Fe3CoPt3Ni5 (Pmmm)

The starting structure is that of Ni3Fe (Pm-3m), with 1/9 of the Ni replaced by Co and 1/3 of the Ni replaced by Pt in one ordered arrangement.

We optimised the atoms and lattice with plane-wave PBEsol, keeping the symmetry. We then ran r2SCAN on the result. For comparison we relaxed it with the machine-learned potential PET-OMat-S.

Computing times, on virtual CPUs of a shared Intel Xeon (Granite Rapids) server
Method | k-points | One run
PBEsol | 8×8×3 | 2.9 min on 4 CPUs
r2SCAN | 8×8×3 | 2.4 min on 4 CPUs
PET-OMat-S | n/a | under 1 s on 1 CPU
One run is the wall time to compute the 12-atom cell from scratch, at fixed geometry with those k-points, plus any analysis of its bands, orbitals and charges, which differs between methods.

The density of states is a broadened average over interpolated bands, and can be 20% or more from the value at the Fermi level itself. Bulk Fe3CoPt3Ni5 was computed with parallel spins. At its relaxed geometry under PBEsol, one antiparallel start ends about 30 meV per magnetic atom higher, and no other order was tried. The k-mesh alone can make changes of about 3% in the density of states, so its trend here is hardly resolved.

The crystal is orthorhombic (Pmmm). Its primitive cell in extended XYZ format, in Å:
12
Lattice="0 3.6354 0 0 0 3.6544 10.7934 0 0" pbc="T T T"
Fe 8.869 0 0
Fe 5.397 0 0
Fe 1.924 0 0
Co 0 0 1.827
Ni 7.043 0 1.827
Ni 7.049 1.818 0
Ni 3.75 0 1.827
Ni 3.744 1.818 0
Ni 5.397 1.818 1.827
Pt 8.845 1.818 1.827
Pt 0 1.818 0
Pt 1.948 1.818 1.827

Property | PBEsol | PET-OMat-S | r2SCAN
Formation energy (eV/atom) | −0.115 | −0.135 | n/a
Spin moment per atom (μB) | 1.25 | n/a | 1.38
Volume per atom (Å³) | 11.95 | 12.07 | n/a
Bulk modulus (GPa) | n/a | 171 | n/a
Density of states within 0.4 eV of E_F (states/eV per atom) | 0.89 | n/a | 0.54

It has no band gap in PBEsol, and the states at the Fermi level are mainly Ni d and Fe d.

At 0 K, PET-OMat-S finds no imaginary vibration in a supercell of 48 atoms.